Computed properties of Ti2TaS2Se4 (P3m1)

Ti2TaS2Se4 was built from Mo2VS2Se4 (P3m1) by replacing Mo by Nb, then replacing Nb by Ti, then replacing V by Ta.

Method
We optimised the atoms and lattice with plane-wave r2SCAN+D3(BJ) in VASP, keeping the symmetry. We then ran the hybrid HSE06+D3(BJ) (VASP) on the result. For comparison we relaxed it with rev-vdW-DF2 (VASP).

Computing times, on virtual CPUs of a shared Intel Xeon server
Method | k-points | One run
r2SCAN+D3(BJ) (VASP) | 10×10×2 | not given
r2SCAN+D3(BJ) (GPAW) | 10×10×2 | 8.5 min on 8 CPUs
rev-vdW-DF2 (VASP) | 10×10×2 | not given
OFR2 (VASP) | 10×10×2 | not given
HSE06+D3(BJ) (VASP) | 10×10×2 | not given
One run is the wall time to compute the 9-atom cell from scratch, at fixed geometry with those k-points, plus any analysis of its bands, orbitals and charges, which differs between methods. HSE06+D3(BJ) (VASP) takes its exact exchange from every second k-point along each axis.

A machine-learned potential finds that this structure, once disturbed, distorts and gains at least 11 meV per atom. The formation energy's elemental references include the S8 molecule. HSE06+D3(BJ) tends to make a metal's bands too wide and its moments too large, so a GGA is often nearer to measurement. The density of states is a broadened average over interpolated bands, and can be 20% or more from the value at the Fermi level itself.

Properties
Method | Formation energy (eV/atom) | Volume per atom (Å³) | Density of states at E_F (states/eV per atom)
r2SCAN+D3(BJ) | −1.174 | 21.76 | 0.33
HSE06+D3(BJ) | n/a | n/a | 0.20
rev-vdW-DF2 | −1.060 | 21.52 | 0.42

It has no band gap in r2SCAN+D3(BJ), and the states at the Fermi level are mainly Ta d. It has none in HSE06+D3(BJ) either.

Structure
The crystal is trigonal (P3m1). Its primitive cell in extended XYZ format, in Å:
9
Lattice="3.4161 0 0 -1.7081 2.9584 0 0 0 19.3808" pbc="T T T"
S 0 1.972 1.553
S 0 1.972 17.888
Ta 0 0 0.032
Se 0 0 11.545
Se 0 0 14.774
Se 0 1.972 5.123
Se 0 1.972 8.354
Ti 0 0 6.735
Ti 0 1.972 13.162